Mg4Pd3AuAl2 (C2)

Mg4Pd3AuAl2 was modelled from Mg2Pd2Ga (Immm) by replacing Ga by Al, then replacing 25% of the Pd by Au in an ordered pattern.

Method
We optimised the atoms and lattice with plane-wave r2SCAN in our DFT code, keeping the symmetry. For comparison we relaxed it with PBEsol (our DFT code) and the machine-learned potential MACE-MPA-0.

Computing times, on virtual CPUs of a shared AMD EPYC server
Method | k-points | One run
r2SCAN (our DFT code) | 7×7×7 | 3 min on 1 CPU
PBEsol (our DFT code) | 7×7×7 | 1.7 min on 1 CPU
LAK (VASP) | 7×7×7 | not given
MACE-MPA-0 | n/a | under 1 s on 1 CPU
One run is the wall time to compute the 10-atom cell from scratch, at fixed geometry with those k-points, plus any analysis of its bands, orbitals and charges, which differs between methods.

The density of states is a broadened average over interpolated bands, and can be 20% or more from the value at the Fermi level itself.

Properties
Property | r2SCAN | PBEsol | MACE-MPA-0
Formation energy (eV/atom) | −0.617 | −0.607 | −0.619
Volume per atom (Å³) | 17.69 | 17.54 | 18.07
Bulk modulus (GPa) | n/a | 91 | 80
Density of states within 0.4 eV of E_F (states/eV per atom) | 0.34 | 0.36 | n/a
Shear modulus (GPa) | n/a | 38 | 30
Debye temperature from elasticity (K) | n/a | 314 | 281

It has no band gap in r2SCAN. The force field EAM disagrees on the volume per atom, giving 19.45 Å³.

Stability
At 0 K, r2SCAN finds no imaginary vibration at the zone centre. Its r2SCAN energy of mixing from Mg2Pd2Al and Mg2Au2Al in the Immm structure is −9 meV/atom.

Structure
{"space_group": "C2 (No. 5)", "abc_angstrom": [8.88, 5.515, 8.167], "angles": [90, 117.78, 90], "sites": [["Mg", "4c", 0.3092, 0.0016, 0.1595], ["Mg", "4c", 0.1954, 0.4981, 0.3539], ["Al", "4c", 0.0029, 0.0049, 0.747], ["Au", "2a", 0, 0.7355, 0], ["Pd", "2b", 0, 0.7465, 0.5], ["Pd", "2a", 0, 0.2487, 0], ["Pd", "2b", 0, 0.26, 0.5]]}